Computed properties of Ca2CuInO3S (P4/nmm)

This crystal was built from Sr2CuInO3S (P4/nmm) by replacing Sr by Ca.

VASP relaxed the cell in HSE06, with PBE PAW potentials (O, S, Ca_sv, Cu, In_d), a 520 eV cutoff, Gaussian smearing of 0.02 eV, 25% exact exchange screened at 0.2 1/Å, and energies, forces and stresses corrected to twice the k-points along each axis by r2SCAN's change. That geometry also served for local-orbital LDA+U (SIESTA; U = 5 eV on Cu 3d). A copy was also relaxed with r2SCAN (VASP).

Computing times, on virtual CPUs of a shared Intel Xeon server
Method | k-points | One run
HSE06 (VASP) | 3×3×1 | not given
r2SCAN (VASP) | 6×6×2 | not given
LDA+U (SIESTA) | 6×6×2 | 70 s on 4 CPUs
M06-SX (VASP) | 3×3×1 | not given
One run is the wall time to compute the 16-atom cell from scratch, at fixed geometry with those k-points, plus any analysis of its bands, orbitals and charges, which differs between methods. Semilocal runs correct the energies, forces and stresses of HSE06 (VASP) for a coarse k-mesh, and a single run's time leaves them out.

A machine-learned potential finds that this structure, once disturbed, distorts and gains at least 50 meV per atom. The formation energy's elemental references include the S8 molecule. Optical values are for the mean permittivity over polarisations, from direct transitions, broadened by 0.1 eV or more, and lack excitons, local fields and phonons. They have a k-mesh of their own (10×10×4), which can leave them a few per cent off. For HSE06 they come from its own bands, often on a coarser mesh. The onset of absorption is not the band gap. In tests on known crystals, it was typically 23% too low in PBEsol and 8% too low in r2SCAN, but 9% too high with the hybrid HSE06. The HSE06 k-mesh is coarse, which can put its gap about 0.1 eV off.

The crystal is tetragonal (P4/nmm). Its primitive cell in POSCAR format:
Ca2CuInO3S
1.0
4.0422 0 0
0 4.0422 0
0 0 14.9184
O S Cu Ca In
6 2 2 4 2
Direct
0.5 0 0.5607
0 0.5 0.4393
0 0 0.2748
0.5 0.5 0.7252
0.5 0.5 0.2748
0 0 0.7252
0.5 0 0.9096
0 0.5 0.0904
0 0 0
0.5 0.5 0
0.5 0 0.1828
0 0.5 0.8172
0.5 0 0.4167
0 0.5 0.5833
0.5 0 0.7003
0 0.5 0.2997

Method | Band gap (eV) | Formation energy (eV/atom) | Volume per atom (Å³) | Onset of strong absorption (10 per μm), in eV
HSE06 | 1.97 | −1.886 | 15.24 | 4.15
r2SCAN | 1.22 | −2.022 | 15.17 | 3.16
LDA+U | 0.94 | n/a | n/a | n/a

In HSE06 the gap is direct; the valence edge is mainly Cu d and S p.

At 0 K, the machine-learned potential MACE-MPA-0 finds it unstable, with imaginary vibration at the zone centre (down to 150i cm⁻¹).